Relaxed structures: Pb7SSe4Te2

One point defect at a time was put into Pb7SSe4Te2: Se vacancy (site 1 of 2); Pb vacancy (site 3 of 4); H interstitial. The perfect cell has 42 atoms. Its lattice was held, and the atoms relaxed.

Pb7SSe4Te2 (C2/m), relaxed in r2SCAN:
{"group": "C2/m", "cell": {"a": 7.655, "b": 4.42, "c": 25.363, "beta": 95.77}, "sites": [["Pb", "2a", 0, 0, 0], ["Pb", "4i", 0.0678, 0.5, 0.7037], ["Pb", "4i", 0.1452, 0, 0.4355], ["Pb", "4i", 0.2129, 0.5, 0.1389], ["S", "2d", 0, 0.5, 0.5], ["Se", "4i", 0.1435, 0.5, 0.9304], ["Se", "4i", 0.2114, 0, 0.6345], ["Te", "4i", 0.0726, 0, 0.2176]]}

Pb7SSe4Te2 (C2/m), relaxed in PBEsol:
{"group": "C2/m", "cell": {"a": 7.556, "b": 4.362, "c": 25.045, "beta": 95.77}, "sites": [["Pb", "2a", 0, 0, 0], ["Pb", "4i", 0.0676, 0.5, 0.7034], ["Pb", "4i", 0.1453, 0, 0.4358], ["Pb", "4i", 0.2129, 0.5, 0.1389], ["S", "2d", 0, 0.5, 0.5], ["Se", "4i", 0.1435, 0.5, 0.9304], ["Se", "4i", 0.2112, 0, 0.6343], ["Te", "4i", 0.0726, 0, 0.2177]]}

A neutral Se vacancy (site 1 of 2) in Pb7SSe4Te2 (C2/m), 42-atom cell, relaxed in r2SCAN:
41
Lattice="0 7.6551 0 6.6295 -3.8276 0 -2.2098 -1.2759 -25.2344" pbc="T T T"
Se 4.413 -2.546 -23.496
Se 2.212 1.267 -23.496
Se 0.01 5.109 -23.503
Pb 0.012 -0.005 -21.712
Pb 4.408 -0.007 -21.713
Pb 2.212 3.841 -21.712
Te 2.212 -1.274 -19.782
Te 0.002 2.552 -19.718
Te 4.421 2.553 -19.718
Pb 4.425 -2.555 -17.72
Pb 2.209 1.282 -17.72
Pb -0.002 5.102 -17.72
Se -0.087 0.051 -15.981
Se 4.511 0.053 -15.981
Se 2.21 3.726 -15.981
Pb 2.214 -1.274 -14.256
Pb 4.42 2.55 -14.167
Pb -0.002 2.553 -14.167
S 4.289 -2.479 -12.599
S 2.207 1.126 -12.599
S 0.139 5.184 -12.606
Pb 0.32 -0.188 -10.898
Pb 4.082 -0.195 -10.888
Pb 2.207 4.199 -10.898
Se 4.422 2.546 -9.235
Se -0.004 2.557 -9.235
Pb 4.541 -2.624 -7.545
Pb 2.208 1.417 -7.545
Pb -0.13 5.029 -7.546
Te -0.004 0.005 -5.559
Te 4.422 0.001 -5.567
Te 2.212 3.822 -5.559
Pb 0.001 2.551 -3.557
Pb 4.42 2.553 -3.557
Pb 2.207 -1.277 -3.492
Se 4.409 -2.551 -1.802
Se 2.205 1.266 -1.802
Se 0.02 5.115 -1.802
Pb 0 0.001 -0.005
Pb 4.42 0 -0.002
Pb 2.211 3.827 -0.005

A neutral Se vacancy (site 1 of 2) in Pb7SSe4Te2 (C2/m), 42-atom cell, relaxed in PBEsol:
41
Lattice="0 7.5555 0 6.5433 -3.7778 0 -2.1811 -1.2593 -24.9177" pbc="T T T"
Se 4.361 -2.516 -23.216
Se 2.182 1.257 -23.216
Se 0.002 5.038 -23.214
Pb 0.004 -0.004 -21.436
Pb 4.361 -0.001 -21.436
Pb 2.18 3.784 -21.436
Te 2.183 -1.258 -19.493
Te 0.001 2.518 -19.486
Te 4.362 2.52 -19.486
Pb 4.366 -2.52 -17.477
Pb 2.181 1.264 -17.477
Pb 0 5.037 -17.476
Se -0.015 0.01 -15.767
Se 4.379 0.01 -15.771
Se 2.182 3.76 -15.767
Pb 2.184 -1.258 -14.003
Pb 0.001 2.523 -13.972
Pb 4.367 2.517 -13.972
S 4.355 -2.522 -12.396
S 2.175 1.255 -12.396
S 0.019 5.048 -12.394
Pb 0.157 -0.086 -10.757
Pb 2.185 3.957 -10.757
Pb 4.201 -0.093 -10.747
Se -0.005 2.525 -9.148
Se 4.365 2.511 -9.148
Pb 4.366 -2.522 -7.474
Pb 2.18 1.264 -7.474
Pb -0.021 5.025 -7.46
Te -0.014 0.01 -5.527
Te 4.371 0.005 -5.535
Te 2.183 3.761 -5.527
Pb 2.174 -1.263 -3.528
Pb 0.003 2.517 -3.488
Pb 4.362 2.522 -3.488
Se 4.361 -2.52 -1.804
Se 2.179 1.259 -1.804
Se 0.004 5.039 -1.806
Pb 6.541 -3.774 -0.008
Pb 4.363 0 -0.01
Pb 2.183 3.774 -0.008

A neutral Pb vacancy (site 3 of 4) in Pb7SSe4Te2 (C2/m), 42-atom cell, relaxed in r2SCAN:
41
Lattice="0 7.6551 0 6.6295 -3.8276 0 -2.2098 -1.2759 -25.2344" pbc="T T T"
Pb 2.214 -1.282 -25.121
Pb 4.416 2.55 -25.113
Pb -0.003 2.558 -25.121
Se 4.321 -2.507 -23.48
Se 2.313 1.335 -23.464
Se -0.011 4.995 -23.48
Pb 4.416 -0.001 -21.735
Pb 2.207 3.825 -21.735
Te 4.439 2.563 -19.758
Te 2.192 -1.253 -19.743
Te 0.011 2.525 -19.743
Pb 4.358 -2.519 -17.898
Pb 2.275 1.313 -17.904
Pb -0.002 5.034 -17.898
Se 0.021 0.012 -15.975
Se 4.42 -0.002 -16.011
Se 2.208 3.829 -16.011
Pb 2.16 -1.251 -14.322
Pb -0.004 2.496 -14.322
Pb 4.447 2.567 -14.313
S 4.461 -2.566 -12.594
S 2.188 1.263 -12.604
S 0.008 5.146 -12.594
Pb -0.012 -0.007 -11.009
Pb 4.416 -0.003 -11.014
Pb 2.205 3.826 -11.014
Se 2.236 -1.295 -9.215
Se 4.41 2.546 -9.212
Se -0.003 2.584 -9.215
Pb 4.412 -2.55 -7.459
Pb 2.211 1.277 -7.453
Pb -0.002 5.096 -7.459
Te 0.008 0.005 -5.475
Te 4.412 0.004 -5.483
Te 2.209 3.819 -5.483
Pb 4.407 2.545 -3.451
Pb 2.206 -1.253 -3.449
Pb 0.018 2.537 -3.449
Se 2.204 1.272 -1.822
Se 4.417 -2.546 -1.723
Se 0.003 5.098 -1.723

A neutral Pb vacancy (site 3 of 4) in Pb7SSe4Te2 (C2/m), 42-atom cell, relaxed in PBEsol:
41
Lattice="0 7.5555 0 6.5433 -3.7778 0 -2.1811 -1.2593 -24.9177" pbc="T T T"
Pb 2.177 -1.257 -24.799
Pb 0 2.514 -24.799
Pb 4.366 2.52 -24.794
Se 4.283 -2.486 -23.17
Se 2.264 1.307 -23.156
Se -0.011 4.952 -23.17
Pb 4.361 -0.001 -21.447
Pb 2.18 3.778 -21.447
Te 2.142 -1.225 -19.513
Te 0.01 2.467 -19.513
Te 4.4 2.54 -19.526
Pb 4.3 -2.484 -17.66
Pb 2.249 1.298 -17.662
Pb -0.002 4.966 -17.66
Se 0.014 0.008 -15.823
Se 4.363 -0.003 -15.811
Se 2.179 3.78 -15.811
Pb 2.14 -1.237 -14.137
Pb -0.001 2.471 -14.137
Pb 4.388 2.534 -14.13
S 4.385 -2.521 -12.455
S 2.165 1.25 -12.457
S 0.009 5.058 -12.455
Pb -0.007 -0.004 -10.872
Pb 4.362 0.001 -10.886
Pb 2.181 3.777 -10.886
Se 2.195 -1.27 -9.111
Se -0.002 2.536 -9.111
Se 4.356 2.515 -9.106
Pb 4.357 -2.516 -7.366
Pb 2.184 1.261 -7.368
Pb 0 5.032 -7.366
Te 0.007 0.004 -5.41
Te 4.355 0.001 -5.41
Te 2.179 3.771 -5.41
Pb 2.177 -1.245 -3.397
Pb 0.01 2.508 -3.397
Pb 4.357 2.516 -3.399
Se 2.176 1.256 -1.772
Se 4.357 -2.514 -1.697
Se 0.001 5.031 -1.697

A neutral H interstitial in Pb7SSe4Te2 (C2/m), 42-atom cell, relaxed in r2SCAN:
43
Lattice="0 7.6551 0 6.6295 -3.8276 0 -2.2098 -1.2759 -25.2344" pbc="T T T"
Pb 2.223 -1.312 -25.191
Pb 0.025 2.529 -25.182
Pb -2.197 6.357 -25.19
Se 4.438 -2.543 -23.503
Se 2.222 1.282 -23.502
Se 0.017 5.105 -23.502
Pb 0.015 0.006 -21.724
Pb 4.435 0.006 -21.725
Pb 2.226 3.833 -21.724
Te 2.225 -1.256 -19.779
Te 0.014 2.571 -19.781
Te 4.435 2.569 -19.779
Pb 4.439 -2.518 -17.795
Pb 2.226 1.31 -17.796
Pb 0.017 5.137 -17.795
Se 0.015 0.033 -16.063
Se 4.432 0.031 -16.062
Se 2.222 3.861 -16.06
Pb 2.232 -1.209 -14.332
Pb 0.02 2.62 -14.332
Pb 4.44 2.62 -14.335
S 4.425 -2.513 -12.69
S 2.226 1.326 -12.69
S 0.016 5.143 -12.689
Pb 0.019 0.092 -11.124
Pb 4.437 0.113 -11.124
Pb 2.241 3.923 -11.132
Se 2.218 -1.213 -9.33
Se 0.038 2.608 -9.319
Se 4.416 2.61 -9.306
Pb 4.525 -2.353 -7.729
Pb -0.052 5.268 -7.685
Pb 2.218 1.26 -7.542
H 3.83 3.847 -5.554
Te -0.04 0.027 -5.541
Te 4.478 0.026 -5.54
Te 2.133 3.853 -5.539
Pb 2.215 -1.201 -3.538
Pb -0.054 2.445 -3.393
Pb 4.521 2.418 -3.347
Se 4.416 -2.559 -1.778
Se 2.221 1.266 -1.753
Se 0.037 5.099 -1.765

A neutral H interstitial in Pb7SSe4Te2 (C2/m), 42-atom cell, relaxed in PBEsol:
43
Lattice="0 7.5555 0 6.5433 -3.7778 0 -2.1811 -1.2593 -24.9177" pbc="T T T"
Pb 2.195 -1.281 -24.886
Pb 0.021 2.511 -24.873
Pb 4.364 2.512 -24.883
Se 4.376 -2.506 -23.206
Se 2.194 1.269 -23.204
Se 0.014 5.049 -23.207
Pb 0.011 0.011 -21.46
Pb 4.374 0.012 -21.461
Pb 2.192 3.79 -21.458
Te 2.194 -1.237 -19.529
Te 0.01 2.54 -19.529
Te 4.375 2.54 -19.53
Pb 4.376 -2.489 -17.568
Pb 2.194 1.292 -17.57
Pb 0.013 5.068 -17.569
Se 0.012 0.032 -15.857
Se 4.371 0.032 -15.856
Se 2.19 3.811 -15.856
Pb 2.196 -1.207 -14.144
Pb 0.014 2.569 -14.144
Pb 4.376 2.57 -14.149
S 4.372 -2.475 -12.531
S 2.193 1.303 -12.528
S 0.011 5.08 -12.529
Pb 0.005 0.069 -10.981
Pb 4.377 0.088 -10.979
Pb 2.206 3.848 -10.993
Se 2.181 -1.2 -9.223
Se 0.051 2.579 -9.207
Se 4.351 2.571 -9.177
Pb 4.436 -2.334 -7.637
Pb -0.035 5.165 -7.569
Pb 2.181 1.246 -7.451
Te -0.081 0.028 -5.47
Te 4.417 0.028 -5.47
Te 2.162 3.807 -5.471
H 3.918 3.799 -5.482
Pb 2.181 -1.188 -3.493
Pb -0.036 2.446 -3.376
Pb 4.434 2.398 -3.305
Se 4.35 -2.513 -1.767
Se 2.181 1.256 -1.722
Se 0.048 5.035 -1.738
